Relaxed structures: WMoS3Se

In a sheet of WMoS3Se, every Mo atom was replaced by Zr or Re. Each began in the structure of WMoS3Se, and the atoms and the in-plane lattice relaxed within its symmetry.

A sheet of WZrS3Se, relaxed in PBEsol (VASP):
6
Lattice="3.3297 0 0 0 5.8931 0 0 0 16.3462" pbc="T T F"
S 0 4.027 6.473
S 1.665 0.886 6.626
Zr 1.665 3.039 8.071
W 0 5.821 8.103
S 0 3.997 9.692
Se 1.665 0.892 9.774

A sheet of WZrS3Se, relaxed in PBE (CP2K):
6
Lattice="3.3786 0 0 0 5.979 0 0 0 16.3462" pbc="T T F"
S 0 4.089 6.463
S 1.689 0.894 6.62
Zr 1.689 3.089 8.069
W 0 5.9 8.101
S 0 4.061 9.698
Se 1.689 0.901 9.786

A sheet of WReS3Se, relaxed in PBEsol (VASP):
6
Lattice="3.1278 0 0 0 5.4786 0 0 0 16.2854" pbc="T T F"
S 1.564 0.908 6.434
S 0 3.662 6.565
W 0 0.11 8.059
Re 1.564 2.62 8.063
S 0 3.665 9.556
Se 1.564 0.906 9.883

A sheet of WZrS3Se, held on the lattice of WMoS3Se, relaxed in PBEsol (VASP):
6
Lattice="3.1764 0 0 0 5.4944 0 0 0 16.2905" pbc="T T F"
S 0 3.731 6.383
S 1.588 0.83 6.525
Zr 1.588 2.828 8.043
W 0 5.463 8.084
S 0 3.7 9.737
Se 1.588 0.848 9.817

A sheet of WZrS3Se, held on the lattice of WMoS3Se, relaxed in PBE (CP2K):
6
Lattice="3.2282 0 0 0 5.5823 0 0 0 16.2905" pbc="T T F"
S 0 3.793 6.377
S 1.614 0.842 6.528
Zr 1.614 2.876 8.043
W 0 5.541 8.082
S 0 3.766 9.736
Se 1.614 0.859 9.823
